Crystal record: Pt2Zn2Si (P-3m1)

Pt2Zn2Si was built from Pt2Zn2Ge (P-3m1) by replacing Ge by Si.

Method
We optimised the atoms and lattice with plane-wave r2SCAN in our DFT code, keeping the symmetry. For comparison we relaxed it with PBEsol (our DFT code).

Computing times, on virtual CPUs of a shared AMD EPYC server
Method | k-points | One run
r2SCAN (our DFT code) | 11×11×7 | 40 s on 1 CPU
PBEsol (our DFT code) | 11×11×7 | 27 s on 1 CPU
r2SCAN+SOC (our DFT code) | 11×11×7 | 74 s on 1 CPU
MS1 (VASP) | 11×11×7 | not given
HSE06 (our DFT code) | 9×9×6 | 39 s on 4 CPUs
One run is the wall time to compute the 5-atom cell from scratch, at fixed geometry with those k-points, plus any analysis of its bands, orbitals and charges, which differs between methods.

The plasma energy is the unscreened one, from the bands' slopes on the Fermi surface, which was sampled on a fine grid of its own, and not on the k-mesh. It is not the plasmon's energy, which is shifted by transitions between bands. Among metals that have been measured, Drude fits to optical data mostly come within 10% of such values for simple and noble metals. They are up to about 40% lower for transition metals and their compounds, and lower still for strongly correlated ones. The mean over directions is a root mean square. Spin-orbit coupling can matter with Pt: in tests on metals with 5d elements, it lowered the plasma energy by 5% typically and 17% at most. The resistivity is only the part that phonons cause in a perfect, ordered crystal, by the Boltzmann equation with harmonic phonons and no thermal expansion. In tests, half of 74 compounds measured 1.1 to 2 times r2SCAN's value, or 1.2 to 2.1 times PBEsol's, in part from their defects. A quarter measured more, carbides often several times as much, and a few about a third less than was computed. Spin-orbit coupling is left out, and can matter with Pt: in tests with Ta, W, Re, Ir and Pt, leaving it out put the resistivity 4 to 36% low. The mean over directions is the inverse of the mean conductivity, and is near a polycrystal's value.

Structure
data_Pt2Zn2Si
_symmetry_space_group_name_H-M 'P-3m1'
_symmetry_Int_Tables_number 164
_cell_length_a 4.046
_cell_length_b 4.046
_cell_length_c 5.5
_cell_angle_alpha 90
_cell_angle_beta 90
_cell_angle_gamma 120
loop_
_atom_site_label
_atom_site_fract_x
_atom_site_fract_y
_atom_site_fract_z
Zn1 0.6667 0.3333 0.3842
Si1 0 0 0
Pt1 0.3333 0.6667 0.1489

Properties
Method | Formation energy (eV/atom) | Volume per atom (Å³) | Resistivity from phonons at 300 K (mean over directions), in μΩ cm | Drude plasma energy (mean over directions), in eV
r2SCAN | −0.530 | 15.59 | 13.3 | 6.42
PBEsol | −0.503 | 15.42 | 12.9 | 6.32

It has no band gap in r2SCAN. It has none in HSE06 either. BLYP in the program VASP disagrees on the volume per atom, giving 17.18 Å³.

Stability
At 0 K, r2SCAN finds no imaginary vibration in a supercell of 160 atoms.